Relaxed structures: GeSiO4

In GeSiO4, one Ge atom in 4 was replaced by Al, Ga or Bi. All runs used one cell of 24 atoms, in which the atoms and the lattice relaxed.

Al substituting for Ge in GeSiO4 (Cmmm), 1 in 4, relaxed in PBEsol (VASP):
{"group": "Immm", "cell": {"a": 6.042, "b": 6.146, "c": 11.101}, "sites": [["Al", "2d", 0, 0.5, 0], ["Ge", "2b", 0, 0.5, 0.5], ["Ge", "4j", 0, 0.5, 0.2466], ["O", "4g", 0, 0.1873, 0], ["O", "4h", 0, 0.1865, 0.5], ["O", "8l", 0, 0.1863, 0.2484], ["O", "8m", 0.2027, 0.5, 0.3747], ["O", "8m", 0.2061, 0.5, 0.1243], ["Si", "4i", 0, 0, 0.1223], ["Si", "4i", 0, 0, 0.3739]]}

Ga substituting for Ge in GeSiO4 (Cmmm), 1 in 4, relaxed in PBEsol (VASP):
{"group": "Immm", "cell": {"a": 6.07, "b": 6.182, "c": 11.163}, "sites": [["Ga", "2d", 0, 0.5, 0], ["Ge", "2b", 0, 0.5, 0.5], ["Ge", "4j", 0, 0.5, 0.2482], ["O", "4g", 0, 0.1828, 0], ["O", "4h", 0, 0.1853, 0.5], ["O", "8l", 0, 0.1862, 0.2474], ["O", "8m", 0.202, 0.5, 0.3751], ["O", "8m", 0.2096, 0.5, 0.1289], ["Si", "4i", 0, 0, 0.1224], ["Si", "4i", 0, 0, 0.3731]]}

Bi substituting for Ge in GeSiO4 (Cmmm), 1 in 4, spin-polarized, relaxed in PBEsol (VASP):
{"group": "Immm", "cell": {"a": 6.165, "b": 6.33, "c": 11.471}, "sites": [["Bi", "2d", 0, 0.5, 0], ["Ge", "2b", 0, 0.5, 0.5], ["Ge", "4j", 0, 0.5, 0.2564], ["O", "4g", 0, 0.1669, 0], ["O", "4h", 0, 0.181, 0.5], ["O", "8l", 0, 0.1866, 0.2445], ["O", "8m", 0.2002, 0.5, 0.3776], ["O", "8m", 0.2184, 0.5, 0.1436], ["Si", "4i", 0, 0, 0.1267], ["Si", "4i", 0, 0, 0.3692]]}
